Relaxed structures: AgInSe2

In AgInSe2, one In atom in 7 was replaced by Ga, Cd or Sn. All runs used one cell of 28 atoms, in which the atoms and the lattice relaxed.

Ga substituting for In in AgInSe2 (R-3m), 1 in 7, relaxed in r2SCAN (VASP):
{"group": "R-3", "cell": {"a": 10.424, "c": 19.866}, "sites": [["Ag", "3a", 0, 0, 0], ["Ag", "18f", 0.0421, 0.2365, 0.6671], ["Ga", "3b", 0, 0, 0.5], ["In", "18f", 0.0499, 0.2398, 0.166], ["Se", "6c", 0, 0, 0.2457], ["Se", "18f", 0.0479, 0.2282, 0.4229], ["Se", "18f", 0.0527, 0.2412, 0.9142]]}

Ga substituting for In in AgInSe2 (R-3m), 1 in 7, relaxed in PBEsol (VASP):
{"group": "R-3", "cell": {"a": 10.372, "c": 19.299}, "sites": [["Ag", "3b", 0, 0, 0.5], ["Ag", "18f", 0.0426, 0.8054, 0.1671], ["Ga", "3a", 0, 0, 0], ["In", "18f", 0.0503, 0.8106, 0.6662], ["Se", "6c", 0, 0, 0.2505], ["Se", "18f", 0.0467, 0.8188, 0.9194], ["Se", "18f", 0.0522, 0.8111, 0.4178]]}

Cd substituting for In in AgInSe2 (R-3m), 1 in 7, relaxed in r2SCAN (VASP):
{"group": "R-3", "cell": {"a": 10.502, "c": 19.761}, "sites": [["Ag", "3a", 0, 0, 0], ["Ag", "18f", 0.0471, 0.2388, 0.6669], ["Cd", "3b", 0, 0, 0.5], ["In", "18f", 0.0486, 0.2399, 0.1672], ["Se", "6c", 0, 0, 0.2464], ["Se", "18f", 0.0454, 0.2418, 0.4182], ["Se", "18f", 0.0455, 0.2361, 0.9129]]}

Cd substituting for In in AgInSe2 (R-3m), 1 in 7, relaxed in PBEsol (VASP):
{"group": "R-3", "cell": {"a": 10.421, "c": 19.294}, "sites": [["Ag", "3b", 0, 0, 0.5], ["Ag", "18f", 0.047, 0.8081, 0.167], ["Cd", "3a", 0, 0, 0], ["In", "18f", 0.0486, 0.8089, 0.6674], ["Se", "6c", 0, 0, 0.2497], ["Se", "18f", 0.0448, 0.8055, 0.9152], ["Se", "18f", 0.0459, 0.8096, 0.4163]]}

Sn substituting for In in AgInSe2 (R-3m), 1 in 7, relaxed in r2SCAN (VASP):
{"group": "R-3", "cell": {"a": 10.5, "c": 19.878}, "sites": [["Ag", "3b", 0, 0, 0.5], ["Ag", "18f", 0.0484, 0.81, 0.167], ["In", "18f", 0.0464, 0.8099, 0.6663], ["Se", "6c", 0, 0, 0.2531], ["Se", "18f", 0.048, 0.8091, 0.4139], ["Se", "18f", 0.0481, 0.81, 0.9194], ["Sn", "3a", 0, 0, 0]]}

Sn substituting for In in AgInSe2 (R-3m), 1 in 7, relaxed in PBEsol (VASP):
{"group": "R-3", "cell": {"a": 10.445, "c": 19.344}, "sites": [["Ag", "3b", 0, 0, 0.5], ["Ag", "18f", 0.0487, 0.811, 0.1667], ["In", "18f", 0.0465, 0.8095, 0.6664], ["Se", "6c", 0, 0, 0.2503], ["Se", "18f", 0.0472, 0.809, 0.4168], ["Se", "18f", 0.048, 0.8072, 0.9156], ["Sn", "3a", 0, 0, 0]]}
